Magnetic moments of Cu3Mn2SbO6 (C2/m)

The starting structure is that of Li3Zn2SbO6 (C2/m), with Zn replaced by Mn, and Li replaced by Cu.

VASP relaxed the atoms and the lattice in PBE+U, with PBE PAW potentials (O, Mn_pv, Cu, Sb), a 520 eV cutoff, Gaussian smearing of 0.05 eV, U = 3.9 eV on Mn d and 5×5×4 k-points along the computed cell's own vectors. r2SCAN was run once at that geometry, with no U, from the same starting spins. The spins are collinear and spin–orbit coupling is left out, so no moment has an orbital part. An atom's moment is the part within a sphere round it, so the atoms' moments needn't add up to the cell's. In a test, such moments on V to Ni lay typically 0.2 to 0.4 μB from measured ordered moments. In a test, a search of spin orders like the one below ended with antiparallel spins for three in four known antiferromagnets, and with parallel ones for seven in eight ferromagnets.

Computing times, on virtual CPUs of a shared Intel Xeon server
Method | k-points | Work | Runs | Total CPU time
PBE+U (VASP) | 5×5×4 | 1 cell of 12 atoms, relaxed | 8 | 2.9 h
r2SCAN (VASP) | 5×5×4 | 1 cell of 12 atoms, fixed geometry | 1 | 25 min
A total includes any relaxation, mostly from another method's geometry, and further runs for band edges, spin states, other properties or references, whose cells and meshes can differ.

The atoms moved far, or the cell changed much in shape, as it relaxed. So its bonds may not be those of the starting structure. The PBE+U formation energy is against the pure elements, each relaxed by the same method but with no U on Mn. It includes the fitted corrections of Wang et al. (2021) that the Materials Project uses: −0.687 eV for each O and −1.668 eV for each Mn. In a test on known compounds, such values lay typically 0.05 eV per atom from measured enthalpies, and over 0.18 in one case of ten. It doesn't show whether the crystal is stable against other compounds.

The crystal is monoclinic (C2/m). Its 12-atom cell in fractional coordinates:
a, b, c = 5.65, 5.65, 6.134 Å; α, β, γ = 80.85°, 80.85°, 120.2°
O 0.9371 0.2444 0.1815
O 0.3717 0.3717 0.8186
O 0.0629 0.7556 0.8185
O 0.2444 0.9371 0.1815
O 0.6283 0.6283 0.1814
O 0.7556 0.0629 0.8185
Mn 0.6669 0.3331 0
Mn 0.3331 0.6669 0
Cu 0.8546 0.1454 0.5
Cu 0.1454 0.8546 0.5
Cu 0.5 0.5 0.5
Sb 0 0 0

Spin moments in μB, in the same order of atoms:
PBE+U: 0.00 0.00 0.00 0.00 0.00 0.00 4.61 −4.61 0.00 0.00 0.00 0.00
r2SCAN: 0.00 0.00 0.00 0.00 0.00 0.00 4.53 −4.53 0.00 0.00 0.00 0.00

Net spin moment of the 12-atom cell: PBE+U gives 0.00 μB, r2SCAN gives 0.00 μB
Formation energy: PBE+U gives −1.523 eV/atom
Volume: PBE+U gives 13.37 Å³ per atom

In PBE+U the state given has antiparallel spins that cancel, and a gap at the computed k-points. Its spins started with sizes of 5 μB on Mn. The crystal was first relaxed from a start with parallel spins, and two other patterns of signs were then tried at that geometry. The lower lay 15 meV per atom of Mn below the first state, so it was relaxed in its turn and is the one given. The first had parallel spins, with a net moment of 10.00 μB for this cell. An order that wasn't tried may lie lower. The relaxation kept the symmetry of the atoms and their starting spins. Any distortions of under 0.02 Å were then averaged out.